WPd (P4/nmm)

This crystal was built from NbPd (P4/nmm) by replacing Nb by W.

We optimised the atoms and lattice with plane-wave r2SCAN in our DFT code, keeping the symmetry. For comparison we relaxed it with the hybrid HSE06 (our DFT code) and PBEsol (our DFT code).

Computing times, on virtual CPUs of a shared AMD EPYC server
Method | k-points | One run
r2SCAN (our DFT code) | 11×11×6 | 24 s on 1 CPU
r2SCAN (VASP) | 11×11×6 | not given
PBEsol (our DFT code) | 11×11×6 | 21 s on 1 CPU
MS-PBEl (VASP) | 11×11×6 | not given
SCAN (VASP) | 11×11×6 | not given
HISS (our DFT code) | 9×9×5 | 70 s on 2 CPUs
HSE06 (our DFT code) | 9×9×5 | 80 s on 2 CPUs
RPA@r2SCAN (VASP) | n/a | not given
PBEsol+DMFT (w2dynamics) | 16×16×10 | not given
One run is the wall time to compute the 4-atom cell from scratch, at fixed geometry with those k-points, plus any analysis of its bands, orbitals and charges, which differs between methods. The RPA's time for a cell covers about twenty starts of its program, on the primitive cell and several k-meshes, which count as one run. DMFT's k-points and times are for primitive cells, which can have fewer atoms, and one run covers its bands and all the iterations of its loop.

A machine-learned potential finds that this structure, once disturbed, distorts and gains at least 68 meV per atom. r2SCAN: This metal's shear constants change too much with the k-mesh or smearing to give. The Fermi velocity is from interpolated bands, which at times puts it 10 to 20% too low. HSE06 tends to make a metal's bands too wide and its moments too large, so a GGA is often nearer to measurement. The density of states is a broadened average over interpolated bands, and can be 20% or more from the value at the Fermi level itself.

The crystal is tetragonal (P4/nmm). Its primitive cell in JSON:
{"lattice_angstrom": [[3.26, 0.0, 0.0], [0.0, 3.26, 0.0], [0.0, 0.0, 5.8067]], "species": ["W", "W", "Pd", "Pd"], "fractional": [[0.5, 0.0, 0.1209], [0.0, 0.5, 0.8791], [0.5, 0.0, 0.6254], [0.0, 0.5, 0.3746]]}

Property | r2SCAN | HSE06 | PBEsol
Formation energy (eV/atom) | 0.157 | 0.131 | 0.113
Volume per atom (Å³) | 15.43 | 15.38 | 15.14
Bulk modulus (GPa) | n/a | 241 | n/a
Density of states at E_F (states/eV per atom) | 1.00 | 0.75 | 1.10
Highest phonon at Γ (cm⁻¹) | n/a | n/a | 192
Mean Fermi velocity (10⁵ m/s) | 3.0 | 3.6 | 2.6

It has no band gap in r2SCAN, and the states at the Fermi level are mainly W d and Pd d. It has none in HISS or HSE06 either. Dynamical mean-field theory (PBEsol+DMFT in w2dynamics; U = 5.1 eV and J = 0.7 eV on Pd d) describes the paramagnet at 600 K. Such results depend on U and J. The paramagnet is a Fermi liquid. It has a mass enhancement of 1.0 and no large unscreened d moment.

At 0 K, PBEsol finds it unstable, with imaginary vibration at the zone centre (down to 57i cm⁻¹), though the hybrid HISS in our DFT code finds no imaginary vibration at the zone centre. In r2SCAN it is unstable against its elements. The RPA's numerical error is about 5 meV per atom in a crystal with a clear gap and 15 in one without, or at times three times that, so it doesn't resolve smaller differences. In RPA@r2SCAN (VASP), at the r2SCAN geometry, this crystal's formation energy from the elements is 0.129 eV/atom.